Relaxed structures: HfTiO2S2

Hydrostatic pressure was applied to HfTiO2S2. The atoms and the lattice relaxed at each pressure.

HfTiO2S2 (Cmmm), at 4 GPa, relaxed in PBEsol (Quantum ESPRESSO):
{"group": "Cmmm", "cell": {"a": 6.624, "b": 8.582, "c": 3.121}, "sites": [["Hf", "2b", 0, 0.5, 0], ["O", "4g", 0.1839, 0, 0], ["S", "4j", 0, 0.2794, 0.5], ["Ti", "2d", 0, 0, 0.5]]}

HfTiO2S2 (Cmmm), at 8 GPa, relaxed in PBEsol (Quantum ESPRESSO):
{"group": "Cmmm", "cell": {"a": 6.574, "b": 8.519, "c": 3.096}, "sites": [["Hf", "2b", 0, 0.5, 0], ["O", "4g", 0.1843, 0, 0], ["S", "4j", 0, 0.2784, 0.5], ["Ti", "2d", 0, 0, 0.5]]}

HfTiO2S2 (Cmmm), at 12 GPa, relaxed in PBEsol (Quantum ESPRESSO):
{"group": "Cmmm", "cell": {"a": 6.529, "b": 8.462, "c": 3.074}, "sites": [["Hf", "2b", 0, 0.5, 0], ["O", "4g", 0.1847, 0, 0], ["S", "4j", 0, 0.2776, 0.5], ["Ti", "2d", 0, 0, 0.5]]}

HfTiO2S2 (Cmmm), at 16 GPa, relaxed in PBEsol (Quantum ESPRESSO):
{"group": "Cmmm", "cell": {"a": 6.488, "b": 8.41, "c": 3.054}, "sites": [["Hf", "2b", 0, 0.5, 0], ["O", "4g", 0.185, 0, 0], ["S", "4j", 0, 0.2769, 0.5], ["Ti", "2d", 0, 0, 0.5]]}
